Relaxed structures: Li6Hf2O7

In Li6Hf2O7, one Hf atom in 4 was replaced by Ti, V or Y. All runs used one cell of 30 atoms, in which the atoms and the lattice relaxed.

Ti substituting for Hf in Li6Hf2O7 (C2/c), 1 in 4, relaxed in PBE (VASP):
30
Lattice="-5.9305 -0.0063 0.0118 2.9707 5.1701 0.0063 0.0179 -1.8418 -9.9019" pbc="T T T"
O -3.681 -0.562 -9.668
Li 2.144 2.852 -9.086
Li 0.788 0.481 -8.852
Li -0.589 2.81 -8.894
Hf -2.224 0.297 -8.559
O -0.647 1.21 -7.463
O -1.985 -1.368 -7.383
O -3.613 1.185 -7.343
Hf 0.748 2.097 -6.245
Li -2.205 1.949 -5.951
Li -3.581 -0.409 -5.916
Li -0.853 -0.437 -5.808
O -0.719 2.958 -5.146
O -5.118 0.454 -4.902
O -3.735 2.835 -4.847
O -2.284 0.41 -4.661
Li -2.103 3.771 -4.043
Li -0.724 1.4 -3.864
Li 0.608 3.727 -3.878
Ti -3.625 1.207 -3.615
O -3.829 -0.412 -2.507
O -2.334 2.103 -2.474
O 0.706 2.092 -2.523
Hf -0.714 3.016 -1.361
Li -2.409 0.496 -1.061
Li -3.755 2.803 -1.094
Li -5.066 0.504 -0.923
O 0.723 3.867 -0.234
O -0.791 1.368 -0.043
O -2.181 3.79 -0.004

V substituting for Hf in Li6Hf2O7 (C2/c), 1 in 4, spin-polarized, relaxed in PBE (VASP):
30
Lattice="-5.9048 -0.0219 -0.0148 2.9715 5.1768 0.0026 -0.0315 -1.8086 -9.8573" pbc="T T T"
O -3.693 -0.551 -9.644
Li 2.111 2.885 -9.08
Li -0.603 2.83 -8.876
Li 0.752 0.507 -8.832
Hf -2.237 0.302 -8.538
O -2.001 -1.355 -7.352
O -0.676 1.231 -7.424
O -3.623 1.181 -7.309
Hf 0.721 2.122 -6.211
Li -2.232 1.995 -5.952
Li -3.638 -0.4 -5.908
Li -0.868 -0.424 -5.794
O -0.751 2.988 -5.124
O 0.751 0.483 -4.87
O 2.154 2.9 -4.824
O -2.368 0.459 -4.641
Li -2.121 3.779 -3.993
Li 0.57 3.765 -3.857
Li -0.774 1.433 -3.838
V -3.664 1.228 -3.647
O -3.793 -0.424 -2.504
O -2.294 2.103 -2.488
O 0.753 2.071 -2.546
Hf -0.713 3.02 -1.383
Li -2.398 0.479 -1.121
Li -3.709 2.773 -1.13
Li -5.015 0.484 -0.956
O 0.75 3.85 -0.255
O -0.755 1.358 -0.058
O -2.145 3.774 -0.017

Y substituting for Hf in Li6Hf2O7 (C2/c), 1 in 4, spin-polarized, relaxed in PBE (VASP):
30
Lattice="-6.0007 0.0067 -0.0017 2.9945 5.2446 0.003 -0.0006 -1.8511 -10.1947" pbc="T T T"
O -0.767 -0.421 -10.13
O -2.234 1.993 -10.127
O -3.728 -0.51 -9.968
Li 2.108 2.897 -9.251
Li 0.756 0.534 -9.13
Li -0.606 2.91 -9.107
Hf -2.26 0.335 -8.814
O -0.72 1.267 -7.687
O 0.845 3.848 -7.674
O -3.711 1.232 -7.635
Hf 0.752 2.128 -6.489
Li -3.578 -0.437 -6.189
Li -2.223 1.929 -6.185
Li -0.85 -0.453 -6.082
O -0.712 2.988 -5.319
O 0.751 0.445 -5.227
O -3.772 2.95 -5.214
O -2.22 0.321 -4.962
Li -2.151 3.903 -4.321
Li 0.71 3.783 -4.123
Li -0.833 1.417 -4.037
Y -3.757 1.237 -3.634
O 0.813 2.539 -2.546
O -1.32 4.712 -2.475
O -2.049 1.859 -2.418
Hf -0.77 3.106 -1.4
Li -2.286 0.545 -0.961
Li -3.84 2.94 -1.019
Li -5.147 0.423 -0.789
O 0.692 3.976 -0.178
